Relaxed structures: Rb2Au6SnSi

In Rb2Au6SnSi, every Si atom was replaced by Ge or Pb. Each began in the structure of Rb2Au6SnSi, and the atoms and the lattice relaxed within its symmetry.

Rb2Au6SnSi (R3m), relaxed in PBEsol (GPAW):
{"group": "R3m", "cell": {"a": 6.954, "c": 17.92}, "sites": [["Au", "9b", 0.0572, 0.5286, 0.5022], ["Au", "9b", 0.0604, 0.5302, 0.9772], ["Rb", "3a", 0, 0, 0.01], ["Rb", "3a", 0, 0, 0.4879], ["Si", "3a", 0, 0, 0.2018], ["Sn", "3a", 0, 0, 0.7083]]}

Rb2Au6SnGe (R3m), relaxed in PBEsol (GPAW):
{"group": "R3m", "cell": {"a": 7.022, "c": 17.988}, "sites": [["Au", "9b", 0.0631, 0.5315, 0.9803], ["Au", "9b", 0.0643, 0.5321, 0.5003], ["Ge", "3a", 0, 0, 0.1993], ["Rb", "3a", 0, 0, 0.0083], ["Rb", "3a", 0, 0, 0.4909], ["Sn", "3a", 0, 0, 0.7059]]}

Rb2Au6SnPb (R3m), unstable to distortion according to a learned potential, relaxed in PBEsol (GPAW):
{"group": "R3m", "cell": {"a": 7.207, "c": 18.85}, "sites": [["Au", "9b", 0.0731, 0.5366, 0.9952], ["Au", "9b", 0.0748, 0.5374, 0.4877], ["Pb", "3a", 0, 0, 0.201], ["Rb", "3a", 0, 0, 0.501], ["Rb", "3a", 0, 0, 0.9959], ["Sn", "3a", 0, 0, 0.6994]]}
